Orthorhombic AgS2TaO7 from first principles

This crystal was derived from AgSe2TaO7 (Cmcm) by replacing Se by S.

Method
We optimised the atoms and lattice with plane-wave HSE06+D3 in VASP, keeping the symmetry. We then ran r2SCAN-L (VASP) on the result. For comparison we relaxed it with r2SCAN+D3(BJ) (VASP) and the machine-learned potential MACE-MPA-0+D3(BJ).

Computing times, on virtual CPUs of a shared AMD EPYC server
Method | k-points | One run
HSE06+D3 (VASP) | 2×2×2 | 11 min on 16 CPUs
r2SCAN+D3(BJ) (VASP) | 4×4×3 | 4.3 min on 4 CPUs
r2SCAN-L (VASP) | 4×4×3 | 3.2 min on 4 CPUs
HSE12 (VASP) | 2×2×2 | 6.4 min on 16 CPUs
MACE-MPA-0+D3(BJ) | n/a | under 1 s on 1 CPU
One run is the wall time to compute the 22-atom cell from scratch, at fixed geometry with those k-points, plus any analysis of its bands, orbitals and charges, which differs between methods. Semilocal runs correct the energies, forces and stresses of HSE06+D3 (VASP) for a coarse k-mesh, and a single run's time leaves them out.

The formation energy's elemental references include the S8 molecule. HSE06+D3 (VASP): In tests on layered crystals, this functional mostly had a layer's own lattice within 1%, but put the layers 2 to 3% too far apart. r2SCAN-L is an orbital-free form of r2SCAN, which takes the density's Laplacian in place of the kinetic energy density. r2SCAN-L typically makes a semiconductor's gap 0.8 eV too narrow. The HSE06+D3 k-mesh is coarse, which can put its gap about 0.1 eV off.

Properties
Band gap (eV): HSE06+D3 gives 3.71, r2SCAN+D3(BJ) gives 2.54, r2SCAN-L gives 2.57
Formation energy (eV/atom): r2SCAN+D3(BJ) gives −1.691, MACE-MPA-0+D3(BJ) gives −1.697
Volume per atom (Å³): HSE06+D3 gives 14.23, r2SCAN+D3(BJ) gives 13.54, MACE-MPA-0+D3(BJ) gives 14.45
Bulk modulus (GPa): MACE-MPA-0+D3(BJ) gives 39
Harmonic-mean hole mass (m_e): r2SCAN+D3(BJ) gives 3.74

In HSE06+D3 the gap is nearly direct; the conduction edge is mainly Ta d.

Stability
At 0 K, MACE-MPA-0+D3(BJ) finds no imaginary vibration at the zone centre.

Structure
The crystal is orthorhombic, Cmcm (No. 63), with a = 11.061 Å, b = 7.929 Å, c = 7.140 Å. Its sites are O 4c (0, 0.591, 1/4), 8g (0.1422, 0.077, 1/4), 16h (0.1271, 0.337, 0.080); S 8g (0.1907, 0.251, 1/4); Ag 4a (0, 0, 0); Ta 4b (0, 1/2, 0). Ta has 6 O at 1.92 to 1.99 Å; Ag has 4 O at 2.46 Å; S has 3 O at 1.48 to 1.56 Å.